Crystal record: Sn4InSb3Se10 (Pm)

Sn4InSb3Se10 was built from Sn2Sb2Te5 (Cm; itself made from Ge2Sb2Te5 by substitution) by replacing Te by Se, then replacing 25% of the Sb by In in an ordered pattern.

How was it computed?
Structure relaxed by PBEsol in the program VASP. Relaxed separately: the machine-learned potential PET-OMat-S.

Computing times, on virtual CPUs of a shared server
Method | k-points | One run
PBEsol (VASP) | 5×3×3 | 6.6 min on 2 CPUs
PET-OMat-S | n/a | under 1 s on 1 CPU
One run is the wall time to compute the 18-atom cell from scratch, at fixed geometry with those k-points, plus any analysis of its bands, orbitals and charges, which differs between methods.

Where are the atoms?
Monoclinic, Pm (No. 6), with a = 9.138 Å, b = 5.822 Å, c = 9.187 Å, β = 90.4°
Sn 1a (0.508, 0, 0.512), 1b (0.016, 1/2, 0.002), 1a (0.897, 0, 0.714), 1b (0.394, 1/2, 0.207)
In 1a (0.306, 0, 0.892)
Sb 1b (0.803, 1/2, 0.389), 1a (0.688, 0, 0.101), 1b (0.188, 1/2, 0.598)
Se 1a (0.198, 0, 0.613), 1b (0.699, 1/2, 0.106), 1a (0.590, 0, 0.805), 1b (0.092, 1/2, 0.306), 1a (0.016, 0, 0.995), 1b (0.497, 1/2, 0.494), 1a (0.406, 0, 0.185), 1b (0.905, 1/2, 0.695), 1a (0.795, 0, 0.390), 1b (0.301, 1/2, 0.893)

What does the calculation predict?
Property | Method and value
Formation energy (eV/atom) | PBEsol gives −0.335, PET-OMat-S gives −0.339
Volume per atom (Å³) | PBEsol gives 27.15, PET-OMat-S gives 29.00

It has no band gap in PBEsol.

What is known of its stability?
At 0 K, PET-OMat-S finds it unstable, with imaginary vibration at the zone centre (down to 59i cm⁻¹). Its PBEsol energy of mixing from Sn2Sb2Se5 and Sn2In2Se5 in the Cm structure is +5 meV/atom.